Crystal record: Ti2Pd5 (C2/c)

The starting structure is a calculated one from the Alexandria database (agm003288186).

Method
r2SCAN: meta-GGA DFT (our DFT code), gave the structure
HSE06: hybrid DFT (our DFT code), at the r2SCAN geometry
PBEsol: plane-wave DFT (our DFT code), relaxed for itself

Computing times, on virtual CPUs of a shared AMD EPYC server
Method | k-points | One run
r2SCAN (our DFT code) | 7×7×4 | 74 s on 2 CPUs
r2SCAN (VASP) | 7×7×4 | not given
PBEsol (our DFT code) | 7×7×4 | 77 s on 2 CPUs
r2SCAN-L (VASP) | 7×7×4 | not given
r2SCAN (our DFT code, second run) | 7×7×4 | 53 s on 2 CPUs
HSE06 (our DFT code) | 7×7×4 | 3.4 min on 12 CPUs
One run is the wall time to compute the 14-atom cell from scratch, at fixed geometry with those k-points, plus any analysis of its bands, orbitals and charges, which differs between methods.

HSE06 tends to make a metal's bands too wide and its moments too large, so a GGA is often nearer to measurement. The density of states is a broadened average over interpolated bands, and can be 20% or more from the value at the Fermi level itself.

Properties
Property | Method and value
Formation energy (eV/atom) | r2SCAN gives −0.574, PBEsol gives −0.575
Volume per atom (Å³) | r2SCAN gives 15.13, PBEsol gives 14.77
Bulk modulus (GPa) | PBEsol gives 187
Density of states within 0.4 eV of E_F (states/eV per atom) | r2SCAN gives 0.67, HSE06 gives 0.50, PBEsol gives 0.72
Shear modulus (GPa) | PBEsol gives 57

It has no band gap in r2SCAN, and the states at the Fermi level are mainly Ti d and Pd d. It has none in HSE06 either. The machine-learned potential SevenNet-0 disagrees on the shear modulus, giving 29 GPa.

Stability
At 0 K, PBEsol finds no imaginary vibration at the zone centre.

Structure
The crystal is monoclinic (C2/c). Its primitive cell in POSCAR format:
Ti2Pd5
1.0
6.2919 -2.3449 -0.0164
6.2919 2.3449 -0.0164
-0.6497 0 7.1779
Ti Pd
4 10
Direct
0.8908 0.2822 0.6038
0.1092 0.7178 0.3962
0.7178 0.1092 0.8962
0.2822 0.8908 0.1038
0.2923 0.7077 0.75
0.7077 0.2923 0.25
0.8184 0.4374 0.9575
0.1816 0.5626 0.0425
0.5626 0.1816 0.5425
0.4374 0.8184 0.4575
0.0335 0.3914 0.3202
0.9665 0.6086 0.6798
0.6086 0.9665 0.1798
0.3914 0.0335 0.8202